Relaxed structures: LaYSeS

Films of LaYSeS with (11-20) faces were cut to different thicknesses. Each has the bulk's composition, and bare surfaces. Indices refer to the conventional cell of the ordered crystal (R3m). The in-plane lattice was held at the bulk's, and all atoms relaxed.

LaYSeS (R3m), relaxed in PBEsol:
{"group": "R3m", "cell": {"a": 4.022, "c": 20.29}, "sites": [["La", "3a", 0, 0, 0.0001], ["S", "3a", 0, 0, 0.2501], ["Se", "3a", 0, 0, 0.7628], ["Y", "3a", 0, 0, 0.5141]]}

The (11-20) surface of LaYSeS (R3m), 4.0 Å film, relaxed in r2SCAN:
8
Lattice="7.2477 -0.0015 0 -2.295 6.6831 0 0 0 15.0112" pbc="T T F"
Se 1.501 1.63 6.108
S 3.724 5.124 6.592
La -0.984 3.509 6.726
Y 1.421 6.624 6.99
Y 2.568 3.282 8.021
La 0.163 0.168 8.285
S 4.872 1.782 8.419
Se 0.353 4.972 8.903

The (11-20) surface of LaYSeS (R3m), 4.0 Å film, relaxed in PBEsol:
8
Lattice="7.1509 0.0004 0 -2.2626 6.5887 0 0 0 15.0112" pbc="T T F"
Se 1.458 1.596 6.147
S 3.699 5.061 6.563
La -0.997 3.449 6.71
Y 1.43 6.546 7.001
Y 2.562 3.251 8.011
La 0.134 0.155 8.301
S 4.83 1.766 8.448
Se 0.327 4.89 8.864

The (11-20) surface of LaYSeS (R3m), 8.0 Å film, relaxed in r2SCAN:
16
Lattice="7.2477 -0.0015 0 -2.295 6.6831 0 0 0 19.0335" pbc="T T F"
Se 1.521 1.721 6.336
S 3.702 5.04 6.439
La 6.079 3.3 6.57
Y 3.889 0.127 6.744
La 0.043 0.033 8.454
Y 2.716 3.413 8.452
Se 0.331 5.064 8.493
S 4.879 1.707 8.584
S 3.731 5.048 10.45
Se 1.478 1.723 10.54
Y 3.864 0.071 10.581
La -1.104 3.375 10.58
Y 2.742 3.468 12.289
La 4.932 6.642 12.463
S 4.849 1.699 12.594
Se 0.373 5.062 12.698

The (11-20) surface of LaYSeS (R3m), 8.0 Å film, relaxed in PBEsol:
16
Lattice="7.1509 0.0004 0 -2.2626 6.5887 0 0 0 19.0335" pbc="T T F"
Se 1.493 1.705 6.354
S 3.66 4.969 6.47
La 6.02 3.28 6.636
Y 3.814 0.102 6.806
La 0.049 0.035 8.459
Y 2.675 3.36 8.471
Se 0.317 4.985 8.528
S 4.827 1.689 8.588
S 3.696 4.983 10.446
Se 1.448 1.691 10.506
Y 3.807 0.066 10.562
La -1.083 3.329 10.574
Y 2.683 3.396 12.228
La 4.889 6.575 12.397
S 4.792 1.675 12.564
Se 0.362 4.999 12.679

The (11-20) surface of LaYSeS (R3m), 12.1 Å film, relaxed in r2SCAN:
24
Lattice="7.2477 -0.0015 0 -2.295 6.6831 0 0 0 23.0558" pbc="T T F"
Se 1.515 1.705 6.297
S 3.701 5.042 6.416
La 6.081 3.311 6.576
Y 3.894 0.114 6.727
La 0.024 0.061 8.393
Y 2.725 3.373 8.37
S 4.88 1.708 8.528
Se 0.334 5.069 8.467
Y 3.881 0.114 10.462
Se 1.502 1.769 10.509
La -1.124 3.336 10.472
S 3.703 5.007 10.485
Se 0.354 5.111 12.547
S 4.851 1.665 12.571
Y 2.733 3.455 12.594
La -2.272 6.677 12.584
S 3.732 5.049 14.527
Se 1.481 1.728 14.588
Y 3.872 0.032 14.686
La -1.123 3.403 14.663
Y 2.747 3.456 16.329
La 4.933 6.652 16.48
S 4.849 1.701 16.64
Se 0.368 5.046 16.759

The (11-20) surface of LaYSeS (R3m), 12.1 Å film, relaxed in PBEsol:
24
Lattice="7.1509 0.0004 0 -2.2626 6.5887 0 0 0 23.0558" pbc="T T F"
Se 1.48 1.685 6.355
S 3.667 4.977 6.479
La 6.016 3.284 6.643
Y 3.825 0.097 6.799
Y 2.68 3.33 8.424
La 0.038 0.053 8.455
Se 0.32 4.988 8.523
S 4.83 1.688 8.563
Y 3.821 0.106 10.479
Se 1.476 1.747 10.523
La -1.105 3.295 10.506
S 3.661 4.936 10.498
La 0.026 0.001 12.549
Se 0.345 5.041 12.533
S 4.793 1.642 12.558
Y 2.689 3.401 12.577
Se 1.451 1.694 14.532
S 3.698 4.983 14.493
Y 3.812 0.036 14.631
La -1.094 3.348 14.601
Y 2.694 3.391 16.257
La 4.885 6.578 16.413
S 4.798 1.683 16.577
Se 0.349 4.979 16.701

The (11-20) surface of LaYSeS (R3m), 16.1 Å film, relaxed in r2SCAN:
32
Lattice="7.2477 -0.0015 0 -2.295 6.6831 0 0 0 27.0781" pbc="T T F"
Se 1.525 1.708 6.263
S 3.698 5.029 6.376
La 6.076 3.311 6.533
Y 3.899 0.112 6.69
La 0.02 0.057 8.349
Y 2.716 3.384 8.347
Se 0.33 5.069 8.442
S 4.871 1.713 8.502
S 3.706 5.014 10.442
Y 3.895 0.109 10.465
Se 1.495 1.758 10.476
La -1.136 3.339 10.478
La 0.006 0.004 12.53
S 4.856 1.665 12.518
Y 2.756 3.431 12.517
Se 0.359 5.108 12.524
La -1.141 3.346 14.548
Y 3.903 0.089 14.561
Se 1.507 1.767 14.554
S 3.708 5.006 14.561
S 4.854 1.672 16.636
Y 2.748 3.451 16.613
Se 0.348 5.099 16.602
La -2.284 6.681 16.601
Se 1.477 1.728 18.636
S 3.723 5.054 18.576
Y 3.864 0.043 18.731
La -1.127 3.399 18.73
Y 2.752 3.454 20.388
La 4.929 6.652 20.545
S 4.845 1.687 20.702
Se 0.377 5.05 20.815

The (11-20) surface of LaYSeS (R3m), 16.1 Å film, relaxed in PBEsol:
32
Lattice="7.1509 0.0004 0 -2.2626 6.5887 0 0 0 27.0781" pbc="T T F"
Se 1.484 1.692 6.353
S 3.659 4.971 6.469
La 6.014 3.295 6.645
Y 3.82 0.09 6.801
La 0.035 0.048 8.446
Y 2.677 3.339 8.434
Se 0.319 4.989 8.538
S 4.824 1.688 8.565
Y 3.832 0.101 10.515
Se 1.468 1.732 10.52
La -1.111 3.297 10.534
S 3.669 4.945 10.491
La 0.019 0.007 12.534
S 4.801 1.645 12.538
Y 2.704 3.379 12.526
Se 0.346 5.033 12.542
Se 1.477 1.739 14.537
La -1.112 3.301 14.544
S 3.67 4.939 14.54
Y 3.835 0.085 14.552
La 0.02 0.003 16.544
S 4.8 1.651 16.587
Y 2.701 3.395 16.563
Se 0.337 5.026 16.558
Se 1.45 1.695 18.54
S 3.693 4.982 18.513
Y 3.809 0.045 18.644
La -1.096 3.342 18.632
Y 2.689 3.385 20.277
La 7.146 0 20.433
S 4.791 1.677 20.609
Se 0.352 4.986 20.725
